Relaxed structures: Ga5P4As

Hydrostatic pressure was applied to Ga5P4As. The atoms and the lattice relaxed at each pressure.

Ga5P4As (R3m), at 0.5 GPa, relaxed in PBEsol (ABINIT):
{"group": "R3m", "cell": {"a": 3.872, "c": 47.414}, "sites": [["As", "3a", 0, 0, 0.1501], ["Ga", "3a", 0, 0, 0], ["Ga", "3a", 0, 0, 0.2016], ["Ga", "3a", 0, 0, 0.3993], ["Ga", "3a", 0, 0, 0.6008], ["Ga", "3a", 0, 0, 0.7984], ["P", "3a", 0, 0, 0.3496], ["P", "3a", 0, 0, 0.5511], ["P", "3a", 0, 0, 0.7488], ["P", "3a", 0, 0, 0.9504]]}

Ga5P4As (R3m), at 1 GPa, relaxed in PBEsol (ABINIT):
{"group": "R3m", "cell": {"a": 3.864, "c": 47.321}, "sites": [["As", "3a", 0, 0, 0.1502], ["Ga", "3a", 0, 0, 0], ["Ga", "3a", 0, 0, 0.2016], ["Ga", "3a", 0, 0, 0.3993], ["Ga", "3a", 0, 0, 0.6008], ["Ga", "3a", 0, 0, 0.7984], ["P", "3a", 0, 0, 0.3496], ["P", "3a", 0, 0, 0.5511], ["P", "3a", 0, 0, 0.7488], ["P", "3a", 0, 0, 0.9504]]}

Ga5P4As (R3m), at 2 GPa, relaxed in PBEsol (ABINIT):
{"group": "R3m", "cell": {"a": 3.85, "c": 47.143}, "sites": [["As", "3a", 0, 0, 0.8498], ["Ga", "3a", 0, 0, 0.2016], ["Ga", "3a", 0, 0, 0.3992], ["Ga", "3a", 0, 0, 0.6007], ["Ga", "3a", 0, 0, 0.7984], ["Ga", "3a", 0, 0, 0], ["P", "3a", 0, 0, 0.0497], ["P", "3a", 0, 0, 0.2512], ["P", "3a", 0, 0, 0.4489], ["P", "3a", 0, 0, 0.6504]]}
